Relaxed structures: RhNi3Se8

Sheets with different numbers of (0001) layers were taken from layered RhNi3Se8, stacked as in the bulk. Each sheet stands free in vacuum, and its atoms and in-plane lattice relaxed.

A sheet of RhNi3Se8 (P-3m1), 1 layer, relaxed in r2SCAN+D3(BJ):
12
Lattice="6.9547 0 0 -3.4774 6.023 0 0 0 15.5526" pbc="T T F"
Se 3.477 2.008 6.516
Se 0 2.07 6.451
Se -1.684 4.988 6.451
Se 1.684 4.988 6.451
Rh 0 0 7.776
Ni 3.477 0 7.776
Ni -1.739 3.011 7.776
Ni 1.739 3.011 7.776
Se 0 4.015 9.037
Se 1.793 1.035 9.102
Se 5.162 1.035 9.102
Se 3.477 3.953 9.102

A sheet of RhNi3Se8 (P-3m1), 1 layer, relaxed in rVV10:
12
Lattice="7.0983 0 0 -3.5491 6.1473 0 0 0 15.5526" pbc="T T F"
Se 0 2.112 6.43
Se -1.72 5.091 6.43
Se 1.72 5.091 6.43
Se 3.549 2.049 6.496
Rh 0 0 7.776
Ni 3.549 0 7.776
Ni -1.775 3.074 7.776
Ni 1.775 3.074 7.776
Se 1.829 1.056 9.123
Se 5.269 1.056 9.123
Se 3.549 4.035 9.123
Se 0 4.098 9.057

A sheet of RhNi3Se8 (P-3m1), 1 layer, relaxed in r2SCAN+rVV10:
12
Lattice="6.9532 0 0 -3.4766 6.0217 0 0 0 15.5526" pbc="T T F"
Se 3.477 2.007 6.517
Se 0 2.07 6.452
Se -1.684 4.987 6.452
Se 1.684 4.987 6.452
Rh 0 0 7.776
Ni 3.477 0 7.776
Ni -1.738 3.011 7.776
Ni 1.738 3.011 7.776
Se 0 4.014 9.036
Se 1.793 1.035 9.101
Se 5.161 1.035 9.101
Se 3.477 3.952 9.101

A sheet of RhNi3Se8 (P-3m1), 2 layers, relaxed in r2SCAN+D3(BJ):
24
Lattice="7.0938 0 0 -3.5469 6.1434 0 0 0 20.5749" pbc="T T F"
Se 0 2.103 6.52
Se -1.725 5.092 6.52
Se 1.725 5.092 6.52
Se 3.547 2.048 6.559
Rh 0 0 7.815
Ni 3.547 0.003 7.792
Ni 1.776 3.07 7.792
Ni 5.318 3.07 7.792
Se 0 4.096 8.951
Se 1.82 1.051 9.056
Se 5.274 1.051 9.056
Se 3.547 4.042 9.056
Se 0 2.101 11.519
Se -1.727 5.093 11.519
Se 1.727 5.093 11.519
Se 3.547 2.048 11.624
Rh 0 0 12.759
Ni -1.771 3.073 12.783
Ni 1.771 3.073 12.783
Ni 0 6.14 12.783
Se 0 4.096 14.015
Se 1.821 1.052 14.055
Se 5.272 1.052 14.055
Se 3.547 4.04 14.055

A sheet of RhNi3Se8 (P-3m1), 2 layers, relaxed in rVV10:
24
Lattice="7.2455 0 0 -3.6228 6.2748 0 0 0 20.5749" pbc="T T F"
Se 0 2.148 6.457
Se 3.623 2.092 6.501
Se -1.763 5.201 6.457
Se 1.763 5.201 6.457
Rh 0 0 7.77
Ni 3.623 0.002 7.755
Ni 1.813 3.136 7.755
Ni 5.432 3.136 7.755
Se 0 4.183 8.937
Se 1.855 1.071 9.041
Se 5.39 1.071 9.041
Se 3.623 4.133 9.041
Se 0 2.142 11.534
Se -1.768 5.204 11.534
Se 1.768 5.204 11.534
Se 3.623 2.092 11.638
Rh 0 0 12.805
Ni -1.81 3.138 12.82
Ni 1.81 3.138 12.82
Ni 0 6.273 12.82
Se 1.86 1.074 14.118
Se 5.385 1.074 14.118
Se 3.623 4.127 14.118
Se 0 4.183 14.074

A sheet of RhNi3Se8 (P-3m1), 2 layers, relaxed in r2SCAN+rVV10:
24
Lattice="7.0969 0 0 -3.5485 6.1461 0 0 0 20.5749" pbc="T T F"
Se 0 2.104 6.514
Se -1.727 5.094 6.514
Se 1.727 5.094 6.514
Se 3.548 2.049 6.553
Rh 0 0 7.811
Ni 3.548 0.003 7.786
Ni 1.777 3.072 7.786
Ni 5.32 3.072 7.786
Se 0 4.097 8.945
Se 1.821 1.051 9.051
Se 5.276 1.051 9.051
Se 3.548 4.044 9.051
Se 0 2.102 11.524
Se -1.728 5.095 11.524
Se 1.728 5.095 11.524
Se 3.548 2.049 11.63
Rh 0 0 12.764
Ni -1.772 3.075 12.789
Ni 1.772 3.075 12.789
Ni 0 6.143 12.789
Se 0 4.097 14.022
Se 1.822 1.052 14.061
Se 5.275 1.052 14.061
Se 3.548 4.042 14.061
